Relaxed structures: URu3B2

In URu3B2, every U atom was replaced by Y or La. Each began in the structure of URu3B2, and the atoms and the lattice relaxed within its symmetry.

URu3B2 (P6/mmm), spin-polarized, relaxed in PBEsol (our DFT code):
{"group": "P6/mmm", "cell": {"a": 5.445, "c": 2.94}, "sites": [["B", "2c", "1/3", "2/3", 0], ["Ru", "3g", 0, 0.5, 0.5], ["U", "1a", 0, 0, 0]]}

URu3B2 (P6/mmm), spin-polarized, relaxed in r2SCAN (our DFT code):
{"group": "P6/mmm", "cell": {"a": 5.474, "c": 2.982}, "sites": [["B", "2c", "1/3", "2/3", 0], ["Ru", "3g", 0, 0.5, 0.5], ["U", "1a", 0, 0, 0]]}

URu3B2 (P6/mmm), spin-polarized, relaxed in MS-B86bl (VASP):
{"group": "P6/mmm", "cell": {"a": 5.462, "c": 2.949}, "sites": [["B", "2c", "1/3", "2/3", 0], ["Ru", "3g", 0, 0.5, 0.5], ["U", "1a", 0, 0, 0]]}

YRu3B2 (P6/mmm), relaxed in MS-B86bl (VASP):
{"group": "P6/mmm", "cell": {"a": 5.483, "c": 3.015}, "sites": [["B", "2c", "1/3", "2/3", 0], ["Ru", "3g", 0, 0.5, 0.5], ["Y", "1a", 0, 0, 0]]}

LaRu3B2 (P6/mmm), relaxed in MS-B86bl (VASP):
{"group": "P6/mmm", "cell": {"a": 5.579, "c": 3.007}, "sites": [["B", "2c", "1/3", "2/3", 0], ["La", "1a", 0, 0, 0], ["Ru", "3g", 0, 0.5, 0.5]]}

YRu3B2 (P6/mmm), held on the lattice of URu3B2, relaxed in PBEsol (our DFT code):
{"group": "P6/mmm", "cell": {"a": 5.445, "c": 2.94}, "sites": [["B", "2c", "1/3", "2/3", 0], ["Ru", "3g", 0, 0.5, 0.5], ["Y", "1a", 0, 0, 0]]}

YRu3B2 (P6/mmm), held on the lattice of URu3B2, relaxed in r2SCAN (our DFT code):
{"group": "P6/mmm", "cell": {"a": 5.474, "c": 2.981}, "sites": [["B", "2c", "1/3", "2/3", 0], ["Ru", "3g", 0, 0.5, 0.5], ["Y", "1a", 0, 0, 0]]}

YRu3B2 (P6/mmm), held on the lattice of URu3B2, relaxed in MS-B86bl (VASP):
{"group": "P6/mmm", "cell": {"a": 5.462, "c": 2.949}, "sites": [["B", "2c", "1/3", "2/3", 0], ["Ru", "3g", 0, 0.5, 0.5], ["Y", "1a", 0, 0, 0]]}
